Relaxed structures: AlB4P3As2

One point defect at a time was put into AlB4P3As2: Al-on-B antisite (site 4 of 4); Al vacancy. The perfect cell has 70 atoms. Its lattice was held, and the atoms relaxed.

AlB4P3As2 (R3m), relaxed in r2SCAN+D4:
{"group": "R3m", "cell": {"a": 3.382, "c": 42.289}, "sites": [["Al", "3a", 0, 0, 0.0009], ["As", "3a", 0, 0, 0.1497], ["As", "3a", 0, 0, 0.9428], ["B", "3a", 0, 0, 0.1987], ["B", "3a", 0, 0, 0.4058], ["B", "3a", 0, 0, 0.5927], ["B", "3a", 0, 0, 0.7999], ["P", "3a", 0, 0, 0.3593], ["P", "3a", 0, 0, 0.5466], ["P", "3a", 0, 0, 0.7538]]}

A neutral Al-on-B antisite (site 4 of 4) in AlB4P3As2 (R3m), 70-atom cell, relaxed in r2SCAN:
{"group": "R3", "cell": {"a": 8.98, "c": 42.416}, "sites": [["Al", "3a", 0, 0, 0.4557], ["Al", "3a", 0, 0, 0.8559], ["Al", "9b", 0.0515, 0.7967, 0.5245], ["Al", "9b", 0.143, 0.4297, 0.856], ["As", "3a", 0, 0, 0.707], ["As", "3a", 0, 0, 0.9145], ["As", "9b", 0.0479, 0.8101, 0.3741], ["As", "9b", 0.0487, 0.8064, 0.5818], ["As", "9b", 0.1428, 0.4287, 0.9143], ["As", "9b", 0.1447, 0.4281, 0.7067], ["B", "3a", 0, 0, 0.0567], ["B", "3a", 0, 0, 0.2643], ["B", "3a", 0, 0, 0.658], ["B", "9b", 0.0419, 0.8108, 0.1173], ["B", "9b", 0.0463, 0.8092, 0.7235], ["B", "9b", 0.0474, 0.81, 0.325], ["B", "9b", 0.0496, 0.8113, 0.9316], ["B", "9b", 0.1399, 0.4245, 0.0566], ["B", "9b", 0.1416, 0.4361, 0.4507], ["B", "9b", 0.1428, 0.4281, 0.2643], ["B", "9b", 0.1444, 0.4283, 0.6581], ["P", "3a", 0, 0, 0.1029], ["P", "3a", 0, 0, 0.3104], ["P", "3a", 0, 0, 0.5092], ["P", "9b", 0.042, 0.8071, 0.7695], ["P", "9b", 0.0473, 0.8098, 0.1639], ["P", "9b", 0.0496, 0.8113, 0.9773], ["P", "9b", 0.1243, 0.404, 0.1024], ["P", "9b", 0.1413, 0.4291, 0.4973], ["P", "9b", 0.1428, 0.4285, 0.3103]]}

A neutral Al-on-B antisite (site 4 of 4) in AlB4P3As2 (R3m), 70-atom cell, relaxed in PBEsol:
{"group": "R3", "cell": {"a": 8.936, "c": 42.333}, "sites": [["Al", "3a", 0, 0, 0.1441], ["Al", "3a", 0, 0, 0.543], ["Al", "9b", 0.048, 0.2371, 0.8106], ["Al", "9b", 0.1269, 0.719, 0.1419], ["As", "3a", 0, 0, 0.0852], ["As", "3a", 0, 0, 0.2931], ["As", "9b", 0.0476, 0.2381, 0.7522], ["As", "9b", 0.0498, 0.2387, 0.9599], ["As", "9b", 0.1392, 0.7156, 0.0845], ["As", "9b", 0.1436, 0.7145, 0.2927], ["B", "3a", 0, 0, 0.3421], ["B", "3a", 0, 0, 0.7356], ["B", "3a", 0, 0, 0.9435], ["B", "9b", 0.0385, 0.2303, 0.2164], ["B", "9b", 0.0481, 0.2385, 0.4023], ["B", "9b", 0.0486, 0.2415, 0.6101], ["B", "9b", 0.0496, 0.2387, 0.0085], ["B", "9b", 0.1424, 0.7129, 0.9433], ["B", "9b", 0.1433, 0.714, 0.3417], ["B", "9b", 0.1438, 0.708, 0.5498], ["B", "9b", 0.1452, 0.7166, 0.7347], ["P", "3a", 0, 0, 0.489], ["P", "3a", 0, 0, 0.6895], ["P", "3a", 0, 0, 0.8975], ["P", "9b", 0.0453, 0.2379, 0.1701], ["P", "9b", 0.0477, 0.2382, 0.3562], ["P", "9b", 0.0538, 0.2627, 0.5643], ["P", "9b", 0.1401, 0.7081, 0.8974], ["P", "9b", 0.144, 0.7156, 0.5035], ["P", "9b", 0.1449, 0.7165, 0.6891]]}

A neutral Al-on-B antisite (site 4 of 4) in AlB4P3As2 (R3m), 70-atom cell, relaxed in r2SCAN+D4:
{"group": "R3", "cell": {"a": 8.948, "c": 42.289}, "sites": [["Al", "3a", 0, 0, 0.5726], ["Al", "3a", 0, 0, 0.9728], ["Al", "9b", 0.0468, 0.2369, 0.2392], ["Al", "9b", 0.1297, 0.7183, 0.5707], ["As", "3a", 0, 0, 0.514], ["As", "3a", 0, 0, 0.7216], ["As", "9b", 0.0474, 0.238, 0.181], ["As", "9b", 0.0499, 0.2386, 0.3885], ["As", "9b", 0.1397, 0.7154, 0.5134], ["As", "9b", 0.1435, 0.7145, 0.7212], ["B", "3a", 0, 0, 0.1643], ["B", "3a", 0, 0, 0.3719], ["B", "3a", 0, 0, 0.7706], ["B", "9b", 0.0388, 0.2305, 0.6446], ["B", "9b", 0.048, 0.2385, 0.831], ["B", "9b", 0.0487, 0.242, 0.0387], ["B", "9b", 0.0495, 0.2384, 0.4371], ["B", "9b", 0.1425, 0.713, 0.3718], ["B", "9b", 0.1433, 0.714, 0.7702], ["B", "9b", 0.144, 0.7084, 0.978], ["B", "9b", 0.1448, 0.7163, 0.1636], ["P", "3a", 0, 0, 0.1182], ["P", "3a", 0, 0, 0.3257], ["P", "3a", 0, 0, 0.9192], ["P", "9b", 0.0454, 0.2375, 0.598], ["P", "9b", 0.0476, 0.2381, 0.7849], ["P", "9b", 0.0537, 0.2627, 0.9928], ["P", "9b", 0.1404, 0.7085, 0.3257], ["P", "9b", 0.1432, 0.7142, 0.9314], ["P", "9b", 0.1446, 0.7163, 0.1179]]}

A neutral Al vacancy in AlB4P3As2 (R3m), 70-atom cell, relaxed in r2SCAN:
69
Lattice="-6.7886 -5.8791 0 1.6971 -8.8186 0 5.0914 0.9798 14.1385" pbc="T T T"
Al -3.382 -11.621 0.033
Al -1.557 -8.69 0.03
Al 1.581 -8.559 0.043
Al -3.355 -5.974 0.038
Al -1.591 -3.166 0.029
Al -5.26 -8.908 0.058
P -5.21 -6.831 1.045
P 0.064 -9.927 1.056
P -3.364 -9.606 1.092
P -1.464 -6.661 1.122
P 1.515 -6.49 1.121
P 0.032 -4.592 1.098
P -3.441 -3.959 1.087
B 0.008 -9.819 3.038
B -5.111 -6.861 3.026
B 0.006 -4.03 3.039
B -3.39 -9.775 3.067
B -1.696 -6.851 3.068
B 1.687 -6.811 3.067
B -3.398 -3.928 3.065
P 0 -2.002 3.641
P -3.407 -13.717 3.667
P -1.697 -10.779 3.681
P -3.402 -7.827 3.678
P 0.002 -7.843 3.689
P -1.708 -4.918 3.729
P 1.711 -4.897 3.742
B -1.699 -10.78 5.642
B 0.003 -7.85 5.645
B -3.4 -7.829 5.638
B 3.382 -7.841 5.63
B 0.001 -1.988 5.615
B -1.706 -4.901 5.671
B 1.705 -4.893 5.68
As 0 -11.759 6.349
As -1.702 -8.817 6.344
As 1.697 -8.836 6.334
As -3.405 -5.88 6.352
As 0 -5.885 6.357
As 3.395 -5.886 6.353
As 1.697 -2.935 6.356
B -0.001 -11.753 8.432
B -1.7 -8.819 8.433
B 1.694 -8.831 8.429
B -3.401 -5.873 8.435
B -0.001 -5.881 8.443
B 3.397 -5.883 8.434
B 1.701 -2.936 8.44
P -1.698 -12.732 9.05
P -0.004 -9.8 9.055
P -1.703 -6.854 9.059
P 1.695 -6.868 9.054
P 0.001 -3.915 9.058
P 3.396 -3.924 9.052
P 1.7 -0.979 9.063
B -0.041 -9.815 11.006
B 3.398 -9.794 11.029
B -1.699 -6.852 11.025
B 1.693 -6.863 11.019
B 5.093 -6.811 10.992
B 0 -3.915 11.023
B 3.431 -3.947 11
As 1.685 -10.761 11.712
As -0.012 -7.854 11.722
As 3.413 -7.82 11.709
As -1.716 -4.872 11.718
As 1.709 -4.898 11.71
As 3.402 -1.986 11.711
As 5.091 -4.902 11.835

A neutral Al vacancy in AlB4P3As2 (R3m), 70-atom cell, relaxed in PBEsol:
69
Lattice="-6.7552 -5.8502 0 1.6888 -8.7753 0 5.0664 0.975 14.1109" pbc="T T T"
Al -3.355 -11.549 0.029
Al -1.54 -8.629 0.021
Al 1.574 -8.498 0.037
Al -3.33 -5.969 0.034
Al -1.582 -3.152 0.025
Al -5.261 -8.87 0.054
P 0.064 -9.879 1.068
P -3.348 -9.532 1.102
P -5.192 -6.798 1.056
P -1.418 -6.605 1.138
P 1.512 -6.448 1.134
P 0.012 -4.595 1.107
P -3.429 -3.954 1.099
B 0.007 -9.769 3.041
B -5.085 -6.828 3.028
B 0.002 -4.008 3.037
B -3.375 -9.729 3.067
B -1.685 -6.818 3.074
B 1.682 -6.784 3.072
B -3.381 -3.911 3.068
P -0.001 -1.995 3.634
P -3.39 -13.652 3.664
P -1.69 -10.727 3.674
P -3.385 -7.788 3.672
P 0.004 -7.806 3.685
P -1.7 -4.893 3.727
P 1.703 -4.873 3.734
B -1.691 -10.727 5.631
B -3.383 -7.791 5.627
B 0.003 -7.813 5.636
B 3.366 -7.804 5.621
B 0.001 -1.979 5.602
B -1.698 -4.877 5.664
B 1.697 -4.868 5.669
As 0 -11.7 6.338
As -1.694 -8.774 6.332
As 1.689 -8.795 6.323
As -3.389 -5.851 6.341
As 0.001 -5.856 6.344
As 3.379 -5.858 6.341
As 1.689 -2.92 6.344
B -0.002 -11.695 8.416
B -1.693 -8.776 8.416
B 1.685 -8.789 8.412
B -0.001 -5.853 8.424
B 3.379 -5.855 8.416
B -3.384 -5.844 8.419
B 1.693 -2.922 8.423
P -1.69 -12.669 9.027
P -0.006 -9.753 9.035
P -1.695 -6.821 9.033
P 1.686 -6.835 9.028
P 0 -3.896 9.033
P 3.38 -3.907 9.031
P 1.691 -0.974 9.038
B -0.042 -9.768 10.982
B 3.38 -9.747 10.998
B -1.691 -6.82 10.994
B 1.684 -6.83 10.988
B 5.068 -6.777 10.966
B -0.001 -3.896 10.993
B 3.414 -3.928 10.976
As 1.676 -10.709 11.678
As -0.012 -7.815 11.688
As 3.396 -7.782 11.672
As -1.709 -4.851 11.683
As 1.701 -4.875 11.676
As 3.384 -1.976 11.676
As 5.064 -4.88 11.825

A neutral Al vacancy in AlB4P3As2 (R3m), 70-atom cell, relaxed in r2SCAN+D4:
69
Lattice="-6.7639 -5.8577 0 1.691 -8.7866 0 5.0729 0.9763 14.0962" pbc="T T T"
Al -3.371 -11.58 0.031
Al -1.551 -8.663 0.027
Al 1.571 -8.521 0.04
Al -3.339 -5.955 0.035
Al -1.582 -3.16 0.026
Al -5.24 -8.869 0.056
P -5.192 -6.8 1.042
P 0.066 -9.896 1.054
P -3.353 -9.571 1.09
P -1.456 -6.645 1.117
P 1.498 -6.458 1.116
P 0.041 -4.575 1.093
P -3.429 -3.945 1.084
B 0.008 -9.783 3.031
B -5.092 -6.834 3.018
B 0.008 -4.012 3.03
B -3.379 -9.74 3.06
B -1.69 -6.828 3.059
B 1.679 -6.786 3.058
B -3.385 -3.913 3.057
P 0 -1.994 3.631
P -3.395 -13.666 3.655
P -1.691 -10.74 3.671
P -3.39 -7.798 3.668
P 0.001 -7.815 3.678
P -1.701 -4.9 3.716
P 1.705 -4.878 3.733
B -1.693 -10.74 5.626
B -3.388 -7.801 5.622
B 0.003 -7.822 5.629
B 3.369 -7.812 5.613
B 0.001 -1.981 5.599
B -1.699 -4.883 5.653
B 1.699 -4.875 5.665
As 0 -11.716 6.33
As -1.696 -8.785 6.326
As 1.691 -8.804 6.316
As -3.393 -5.858 6.333
As 0 -5.864 6.338
As 3.383 -5.865 6.335
As 1.691 -2.924 6.338
B -0.001 -11.711 8.407
B -1.694 -8.787 8.408
B 1.688 -8.799 8.404
B -3.389 -5.851 8.41
B -0.001 -5.86 8.417
B 3.384 -5.862 8.408
B 1.695 -2.926 8.415
P -1.692 -12.686 9.022
P -0.005 -9.764 9.028
P -1.697 -6.829 9.03
P 1.689 -6.843 9.025
P 0 -3.901 9.03
P 3.384 -3.911 9.025
P 1.693 -0.976 9.035
B -0.041 -9.78 10.975
B 3.385 -9.76 10.996
B -1.693 -6.828 10.992
B 1.687 -6.839 10.986
B 5.074 -6.786 10.961
B 0 -3.901 10.989
B 3.419 -3.933 10.968
As 1.678 -10.723 11.677
As -0.012 -7.825 11.686
As 3.401 -7.793 11.674
As -1.71 -4.855 11.682
As 1.703 -4.881 11.675
As 3.39 -1.98 11.675
As 5.072 -4.885 11.807
